Relaxed structures: Li2CO3

One point defect at a time was put into Li2CO3: C vacancy; O interstitial. The perfect cell has 36 atoms. Its lattice was held, and the atoms relaxed.

A neutral C vacancy in Li2CO3 (P63/mcm), 36-atom cell, relaxed in HSE06:
35
Lattice="-2.2949 -3.9748 5.324 4.5897 0 5.324 -2.2949 3.9748 5.324" pbc="T T T"
O 0.029 0 1.335
O 0.763 -1.113 3.856
O -1.161 0 3.919
C 0.111 0 3.851
O 0.763 1.113 3.856
O 3.414 0 4.041
O -1.548 -2.861 4.104
O -1.548 2.861 4.104
Li -2.29 -1.418 5.344
Li -2.29 1.418 5.344
Li 2.358 -1.265 5.39
Li 2.358 1.265 5.39
O -0.697 -1.117 6.608
C -0.057 0 6.594
O 1.221 0 6.57
O -0.697 1.117 6.608
Li -2.293 -1.384 7.886
Li -2.293 1.384 7.886
Li 2.402 -1.291 8.032
Li 2.402 1.29 8.032
Li 0.145 -2.551 8.135
Li 0.145 2.551 8.135
O 0.741 -1.109 9.318
O -1.185 0 9.32
C 0.093 0 9.317
O 0.741 1.109 9.318
Li -2.159 -1.448 10.454
Li -2.159 1.448 10.454
O 1.522 -2.796 11.985
O -0.761 -1.11 12
C -0.107 0 12.015
O 1.17 0 12.036
O -0.761 1.11 12
O 1.522 2.796 11.985
C 0.106 0 14.755

A neutral C vacancy in Li2CO3 (P63/mcm), 36-atom cell, relaxed in PBEsol:
35
Lattice="-2.2959 -3.9767 5.2847 4.5919 0 5.2847 -2.2959 3.9767 5.2847" pbc="T T T"
O 0.044 0 1.328
O 0.761 -1.122 3.835
C 0.103 0 3.825
O 0.761 1.122 3.835
O -1.18 0 3.898
O 3.399 0 4.009
O -1.551 -2.853 4.067
O -1.551 2.853 4.067
Li -2.287 -1.399 5.298
Li 2.365 -1.273 5.329
Li 2.365 1.273 5.329
Li -2.287 1.399 5.298
O 1.251 0 6.54
O -0.685 -1.126 6.565
C -0.038 0 6.554
O -0.685 1.126 6.565
Li -2.296 -1.374 7.851
Li -2.296 1.373 7.851
Li 2.392 -1.296 7.962
Li 2.392 1.296 7.962
Li 0.132 -2.552 8.059
Li 0.132 2.552 8.059
O -1.209 0 9.245
C 0.08 0 9.248
O 0.733 -1.118 9.252
O 0.733 1.118 9.252
Li -2.168 -1.451 10.394
Li -2.168 1.451 10.394
O 1.531 -2.777 11.895
O -0.752 -1.118 11.909
C -0.092 0 11.922
O 1.195 0 11.939
O -0.752 1.118 11.909
O 1.531 2.777 11.895
C 0.1 0 14.646

A neutral C vacancy in Li2CO3 (P63/mcm), 36-atom cell, relaxed in r2SCAN:
35
Lattice="-2.2935 -3.9724 5.2954 4.5869 0 5.2954 -2.2935 3.9724 5.2954" pbc="T T T"
O 0.057 0 1.327
O 0.754 -1.118 3.85
C 0.098 0 3.841
O 0.754 1.117 3.85
O -1.181 0 3.907
O 3.393 0 4.017
O -1.555 -2.853 4.069
O -1.555 2.853 4.069
Li -2.283 -1.397 5.309
Li 2.365 -1.271 5.342
Li 2.365 1.27 5.342
Li -2.283 1.396 5.309
O -0.68 -1.122 6.579
C -0.034 0 6.57
O 1.251 0 6.56
O -0.68 1.122 6.579
Li -2.292 -1.371 7.865
Li -2.292 1.371 7.865
Li 2.39 -1.291 7.973
Li 2.39 1.291 7.973
Li 0.131 -2.551 8.077
Li 0.131 2.551 8.077
O 0.727 -1.114 9.271
O -1.209 0 9.262
C 0.077 0 9.267
O 0.727 1.114 9.271
Li -2.169 -1.446 10.416
Li -2.169 1.446 10.416
O 1.536 -2.772 11.918
O -0.748 -1.115 11.933
C -0.09 0 11.945
O -0.748 1.114 11.933
O 1.536 2.772 11.918
O 1.193 0 11.96
C 0.095 0 14.669

A neutral O interstitial in Li2CO3 (P63/mcm), 36-atom cell, relaxed in HSE06:
37
Lattice="-2.2949 -3.9748 5.324 4.5897 0 5.324 -2.2949 3.9748 5.324" pbc="T T T"
C -0.011 -0.019 1.165
O 0.635 1.099 3.242
O -1.653 -2.863 3.869
O 0.653 -1.125 3.947
O -1.301 0.003 3.947
C -0.014 -0.025 3.948
O 3.304 -0.001 3.897
O -1.653 2.861 3.897
O 0.631 1.093 4.68
O -0.653 -1.131 6.577
C -0.014 -0.025 6.735
O 1.264 -0.039 6.814
O -0.666 1.075 6.814
Li 0.12 -2.628 7.805
Li -2.335 -1.21 7.805
Li 2.323 -1.305 7.946
Li -2.292 1.359 7.946
Li 2.265 1.306 8.002
Li -0.001 2.615 8.002
O 0.629 -1.13 9.325
O -1.293 -0.02 9.325
C -0.009 -0.015 9.333
O 0.633 1.096 9.353
Li 2.32 -1.322 10.545
Li -2.305 1.348 10.545
Li 2.294 1.316 10.633
Li -0.007 2.645 10.633
Li 0.116 -2.577 10.678
Li -2.29 -1.188 10.678
O 1.64 -2.888 11.768
O -3.321 -0.023 11.768
C 0.003 0.005 11.937
O 1.286 0.006 11.917
O -0.638 1.117 11.917
O 1.643 2.845 11.905
O -0.637 -1.104 11.973
C -0.002 -0.003 14.536

A neutral O interstitial in Li2CO3 (P63/mcm), 36-atom cell, relaxed in PBEsol:
37
Lattice="-2.2959 -3.9767 5.2847 4.5919 0 5.2847 -2.2959 3.9767 5.2847" pbc="T T T"
C -0.011 -0.02 1.163
O 0.64 1.109 3.198
O -1.65 -2.857 3.845
O 0.656 -1.137 3.916
O -1.313 -0.001 3.916
C -0.02 -0.035 3.918
O 3.295 -0.002 3.876
O -1.649 2.853 3.876
O 0.634 1.099 4.665
O -0.657 -1.139 6.521
C -0.014 -0.024 6.678
O 1.275 -0.038 6.756
O -0.671 1.085 6.756
Li 0.125 -2.623 7.763
Li -2.334 -1.203 7.763
Li 2.324 -1.308 7.889
Li 2.275 1.31 7.929
Li -2.295 1.358 7.889
Li -0.003 2.626 7.929
O 0.633 -1.141 9.248
O -1.304 -0.022 9.248
C -0.009 -0.015 9.258
O 0.637 1.104 9.28
Li 2.318 -1.321 10.477
Li -2.303 1.347 10.477
Li 0.117 -2.586 10.591
Li -2.298 -1.192 10.591
Li 2.301 1.318 10.551
Li -0.009 2.652 10.551
O 1.636 -2.881 11.688
O -3.313 -0.024 11.688
C 0.003 0.005 11.848
O 1.297 0.007 11.827
O -0.643 1.126 11.827
O 1.638 2.838 11.825
O -0.642 -1.112 11.887
C -0.002 -0.004 14.436

A neutral O interstitial in Li2CO3 (P63/mcm), 36-atom cell, relaxed in r2SCAN:
37
Lattice="-2.2935 -3.9724 5.2954 4.5869 0 5.2954 -2.2935 3.9724 5.2954" pbc="T T T"
C -0.012 -0.021 1.166
O 0.64 1.108 3.208
O -1.649 -2.856 3.854
O 0.655 -1.13 3.924
O -1.307 0.002 3.924
C -0.018 -0.032 3.926
O 3.295 -0.001 3.883
O -1.648 2.853 3.883
O 0.635 1.099 4.671
O -0.656 -1.137 6.535
C -0.015 -0.025 6.692
O 1.27 -0.04 6.77
O -0.67 1.08 6.77
Li 0.123 -2.619 7.778
Li -2.33 -1.203 7.778
Li 2.32 -1.307 7.904
Li 2.272 1.309 7.945
Li -2.292 1.356 7.904
Li -0.003 2.622 7.945
O 0.632 -1.137 9.268
O -1.3 -0.021 9.268
C -0.009 -0.015 9.277
O 0.635 1.1 9.298
Li 2.316 -1.321 10.499
Li -2.302 1.345 10.499
Li 0.116 -2.582 10.612
Li -2.294 -1.19 10.612
Li 2.298 1.317 10.573
Li -0.008 2.649 10.573
O 1.634 -2.882 11.71
O -3.313 -0.026 11.71
O 1.637 2.836 11.85
O -0.641 -1.109 11.909
C 0.002 0.004 11.872
O 1.292 0.005 11.852
O -0.641 1.121 11.852
C -0.002 -0.003 14.465
